Computed properties of Li4Cu3AgS4 (I-42m)

This crystal was modelled from LiCuS (F-43m; itself made from Li2S by substitution) by rearranging the Li and Cu atoms into a pattern of space group P42/mmc, then replacing 25% of the Cu by Ag in an ordered pattern.

PBEsol: plane-wave DFT, gave the structure
HSE06: hybrid DFT, at the PBEsol geometry
PET-OMAD-S: machine-learned potential, relaxed for itself
r2SCAN: meta-GGA DFT, relaxed for itself

Computing times, on virtual CPUs of a shared Intel Xeon (Granite Rapids) server
Method | k-points | One run
PBEsol | 5×5×5 | 56 s on 1 CPU
r2SCAN | 5×5×5 | 42 s on 1 CPU
HSE06 | 3×3×3 | 2.1 min on 2 CPUs
PET-OMAD-S | n/a | under 1 s on 1 CPU
One run is the wall time to compute the 12-atom cell from scratch, at fixed geometry with those k-points, plus any analysis of its bands, orbitals and charges, which differs between methods.

The formation energy's elemental references include the S8 molecule.

The crystal is tetragonal, I-42m (No. 121), with a = 5.639 Å, c = 11.119 Å. Its sites are Li 4d (0, 1/2, 1/4), 4c (0, 1/2, 0); Ag 2a (0, 0, 0); Cu 2b (0, 0, 1/2), 4e (0, 0, 0.2403); S 8i (0.234, 0.234, 0.3689).

Property | Method and value
Band gap (eV) | PBEsol gives 0.26, HSE06 gives 1.64, r2SCAN gives 0.64
Formation energy (eV/atom) | PBEsol gives −0.716, PET-OMAD-S gives −0.717, r2SCAN gives −0.817
Volume per atom (Å³) | PBEsol gives 14.73, PET-OMAD-S gives 14.70, r2SCAN gives 15.20
Bulk modulus (GPa) | PET-OMAD-S gives 70
Harmonic-mean electron mass (m_e) | r2SCAN gives 0.131
Harmonic-mean hole mass (m_e) | r2SCAN gives 0.40

The PBEsol gap is so narrow that the bands may be crossed or inverted.

At 0 K, PBEsol finds a vibration that is very soft or unstable. Its PBEsol energy of mixing from LiCuS and LiAgS in the P42/mmc structure is +3 meV/atom.